Computed properties of NaYBi6 (P4/mmm)

The starting structure is that of CaSn3 (Pm-3m), with Ca replaced by equal parts of Na and Y and Sn replaced by Bi in one ordered arrangement.

We optimised the atoms and lattice with plane-wave PBEsol in VASP, keeping the symmetry. For comparison we relaxed it with the machine-learned potential PET-OMAD-S.

Computing times, on virtual CPUs of a shared server
Method | k-points | One run
PBEsol (VASP) | 8×8×4 | 3.1 min on 4 CPUs
PET-OMAD-S | n/a | under 1 s on 1 CPU
One run is the wall time to compute the 8-atom cell from scratch, at fixed geometry with those k-points, plus any analysis of its bands, orbitals and charges, which differs between methods.

The density of states is a broadened average over interpolated bands, and can be 20% or more from the value at the Fermi level itself.

Tetragonal, P4/mmm (No. 123), with a = 4.826 Å, c = 9.978 Å
Na 1a (0, 0, 0)
Y 1b (0, 0, 1/2)
Bi 1c (1/2, 1/2, 0), 4i (0, 1/2, 0.252), 1d (1/2, 1/2, 1/2)

Property | PBEsol | PET-OMAD-S
Formation energy (eV/atom) | −0.293 | −0.316
Volume per atom (Å³) | 29.05 | 29.12
Bulk modulus (GPa) | n/a | 51
Density of states at E_F (states/eV per atom) | 0.48 | n/a

It has no band gap in PBEsol, and the states at the Fermi level are mainly Bi p. Local-orbital revPBE in the program SIESTA disagrees on the volume per atom, giving 31.79 Å³.

At 0 K, PET-OMAD-S finds no imaginary vibration in a supercell of 32 atoms.